Crystal record: SnGe3SeSTe2 (Pm)

This crystal was modelled from SnGe3Se2Te2 (Pm; itself made from GeTe by substitution) by replacing 50% of the Se by S in an ordered pattern.

We optimised the atoms and lattice with plane-wave PBE in our DFT code, keeping the symmetry. We then ran the hybrid HSE06 (VASP) and GLLB-SC (GPAW) on the result. For comparison we relaxed it with the machine-learned potential SevenNet-l3i5.

Computing times, on virtual CPUs of a shared Intel Xeon (Granite Rapids) server
Method | k-points | One run
PBE (our DFT code) | 4×6×3 | 1.8 min on 1 CPU
GLLB-SC (GPAW) | 4×6×3 | not given
HSE06 (VASP) | 3×4×2 | not given
SevenNet-l3i5 | n/a | under 1 s on 1 CPU
One run is the wall time to compute the 8-atom cell from scratch, at fixed geometry with those k-points, plus any analysis of its bands, orbitals and charges, which differs between methods.

The HSE06 k-mesh misses a band edge, which was reached by a step of 0.40 eV along the PBE bands. Spin-orbit coupling is left out of the properties listed below, though the crystal holds Te. The formation energy's elemental references include the S8 molecule.

The crystal is monoclinic, Pm (No. 6), with a = 6.095 Å, b = 4.122 Å, c = 8.601 Å, β = 97.8°. Its sites are Ge 1a (0.966, 0, 0.030), 1a (0.998, 0, 0.512), 1b (0.540, 1/2, 0.762); S 1a (0.574, 0, 0.943); Se 1b (0.954, 1/2, 0.231); Sn 1b (0.484, 1/2, 0.222); Te 1a (0.515, 0, 0.476), 1b (0.053, 1/2, 0.739). Sn has 2 Se at 2.86 to 3.24 and 2 Te at 2.99 Å.

The polar vibrations of monochalcogenides of Ge, Sn or Pb are sensitive to the pseudopotential, the basis and, with a narrow gap or none, the k-mesh. Under one functional, two programs can differ on them by tens of cm⁻¹, and even on whether the cell is stable, so a difference between methods needn't come from the functional. At 0 K, PBE finds no imaginary vibration at the zone centre, though SevenNet-l3i5 finds it unstable, with imaginary vibration at the zone centre (down to 30i cm⁻¹).

Property | Method and value
Band gap (eV) | PBE gives 0.59, HSE06 gives 1.03, GLLB-SC gives 1.12
Formation energy (eV/atom) | PBE gives −0.193, SevenNet-l3i5 gives −0.196
Volume per atom (Å³) | PBE gives 26.76, SevenNet-l3i5 gives 27.00
Bulk modulus (GPa) | PBE gives 25
Harmonic-mean electron mass (m_e) | PBE gives 0.373, GLLB-SC gives 0.384
Shear modulus (GPa) | PBE gives 16

In PBE the gap is indirect.